Relaxed structures: IrPt3Ni4Si8

In IrPt3Ni4Si8, every Ir atom was replaced by Co, Ru or Pd. Each began in the structure of IrPt3Ni4Si8, and the atoms and the lattice relaxed within its symmetry.

IrPt3Ni4Si8 (Pm), relaxed in PBE (SIESTA):
{"group": "Pm", "cell": {"a": 7.935, "b": 3.516, "c": 7.96, "beta": 95.09}, "sites": [["Ir", "1a", 0.407, 0, 0.6078], ["Ni", "1a", 0.6041, 0, 0.9086], ["Ni", "1a", 0.907, 0, 0.0908], ["Ni", "1b", 0.0847, 0.5, 0.901], ["Ni", "1b", 0.905, 0.5, 0.6034], ["Pt", "1a", 0.0945, 0, 0.4061], ["Pt", "1b", 0.3997, 0.5, 0.0866], ["Pt", "1b", 0.6024, 0.5, 0.4055], ["Si", "1a", 0.2899, 0, 0.8795], ["Si", "1a", 0.3806, 0, 0.3011], ["Si", "1a", 0.7995, 0, 0.3729], ["Si", "1a", 0.8854, 0, 0.7989], ["Si", "1b", 0.1029, 0.5, 0.1893], ["Si", "1b", 0.1988, 0.5, 0.6343], ["Si", "1b", 0.6258, 0.5, 0.7137], ["Si", "1b", 0.7126, 0.5, 0.1007]]}

CoPt3Ni4Si8 (Pm), relaxed in PBE (SIESTA):
{"group": "Pm", "cell": {"a": 7.875, "b": 3.472, "c": 7.899, "beta": 95.08}, "sites": [["Co", "1a", 0.406, 0, 0.6071], ["Ni", "1a", 0.6012, 0, 0.9056], ["Ni", "1a", 0.9073, 0, 0.0926], ["Ni", "1b", 0.0856, 0.5, 0.8981], ["Ni", "1b", 0.9062, 0.5, 0.6024], ["Pt", "1a", 0.099, 0, 0.4103], ["Pt", "1b", 0.4004, 0.5, 0.0855], ["Pt", "1b", 0.5963, 0.5, 0.4108], ["Si", "1a", 0.2949, 0, 0.8683], ["Si", "1a", 0.3814, 0, 0.3083], ["Si", "1a", 0.8005, 0, 0.3771], ["Si", "1a", 0.8817, 0, 0.7981], ["Si", "1b", 0.1057, 0.5, 0.1885], ["Si", "1b", 0.2094, 0.5, 0.631], ["Si", "1b", 0.6116, 0.5, 0.7131], ["Si", "1b", 0.7128, 0.5, 0.1032]]}

RuPt3Ni4Si8 (Pm), relaxed in PBE (SIESTA):
{"group": "Pm", "cell": {"a": 8.017, "b": 3.433, "c": 8.028, "beta": 95.33}, "sites": [["Ni", "1a", 0.6044, 0, 0.9088], ["Ni", "1a", 0.9074, 0, 0.0911], ["Ni", "1b", 0.0836, 0.5, 0.902], ["Ni", "1b", 0.9045, 0.5, 0.6046], ["Pt", "1a", 0.0957, 0, 0.406], ["Pt", "1b", 0.3988, 0.5, 0.0868], ["Pt", "1b", 0.6044, 0.5, 0.4037], ["Ru", "1a", 0.4075, 0, 0.6067], ["Si", "1a", 0.2936, 0, 0.8738], ["Si", "1a", 0.3789, 0, 0.3051], ["Si", "1a", 0.8035, 0, 0.3723], ["Si", "1a", 0.8816, 0, 0.8013], ["Si", "1b", 0.1068, 0.5, 0.1874], ["Si", "1b", 0.1966, 0.5, 0.6359], ["Si", "1b", 0.6232, 0.5, 0.7106], ["Si", "1b", 0.7096, 0.5, 0.104]]}

PdPt3Ni4Si8 (Pm), relaxed in PBE (SIESTA):
{"group": "Pm", "cell": {"a": 8.005, "b": 3.476, "c": 8.008, "beta": 94.86}, "sites": [["Ni", "1a", 0.0916, 0, 0.9066], ["Ni", "1a", 0.9088, 0, 0.6033], ["Ni", "1b", 0.5992, 0.5, 0.9011], ["Ni", "1b", 0.9013, 0.5, 0.0837], ["Pd", "1a", 0.6069, 0, 0.4105], ["Pt", "1a", 0.4067, 0, 0.0951], ["Pt", "1b", 0.087, 0.5, 0.4033], ["Pt", "1b", 0.4069, 0.5, 0.6009], ["Si", "1a", 0.2997, 0, 0.379], ["Si", "1a", 0.371, 0, 0.8005], ["Si", "1a", 0.7997, 0, 0.8827], ["Si", "1a", 0.8808, 0, 0.2909], ["Si", "1b", 0.1018, 0.5, 0.7124], ["Si", "1b", 0.1884, 0.5, 0.1067], ["Si", "1b", 0.6347, 0.5, 0.1883], ["Si", "1b", 0.7155, 0.5, 0.6351]]}
